Relaxed structures: PbTiO3

In PbTiO3, a fraction x of the Ti atoms was replaced by Zr. Every composition used one cell of 10 atoms with 2 of these sites, and the atoms and the lattice relaxed.

PbTiO3 (P21/m), relaxed in LDA (CP2K):
{"group": "P2_1/m", "cell": {"a": 6.078, "b": 3.76, "c": 6.447, "beta": 104.33}, "sites": [["O", "2e", 0.1575, 0.75, 0.6322], ["O", "2e", 0.3328, 0.25, 0.3265], ["O", "2e", 0.4394, 0.25, 0.8803], ["Pb", "2e", 0.0747, 0.75, 0.2793], ["Ti", "2e", 0.4495, 0.75, 0.8052]]}

Pb2ZrTiO6 (Pm), relaxed in PBEsol (our DFT code):
{"group": "Pm", "cell": {"a": 6.32, "b": 3.862, "c": 6.856, "beta": 104.83}, "sites": [["O", "1a", 0.3369, 0, 0.3227], ["O", "1a", 0.4248, 0, 0.8989], ["O", "1a", 0.834, 0, 0.3596], ["O", "1b", 0.1558, 0.5, 0.6135], ["O", "1b", 0.5617, 0.5, 0.1302], ["O", "1b", 0.692, 0.5, 0.6865], ["Pb", "1a", 0.9283, 0, 0.7012], ["Pb", "1b", 0.0677, 0.5, 0.2807], ["Ti", "1a", 0.5468, 0, 0.1994], ["Zr", "1b", 0.452, 0.5, 0.8073]]}

PbZrO3 (P21/m), relaxed in LDA (CP2K):
{"group": "P2_1/m", "cell": {"a": 5.525, "b": 3.418, "c": 7.064, "beta": 96.59}, "sites": [["O", "2e", 0.0501, 0.25, 0.6285], ["O", "2e", 0.3389, 0.75, 0.8856], ["O", "2e", 0.4683, 0.75, 0.3623], ["Pb", "2e", 0.2577, 0.25, 0.0825], ["Zr", "2e", 0.2576, 0.75, 0.5836]]}
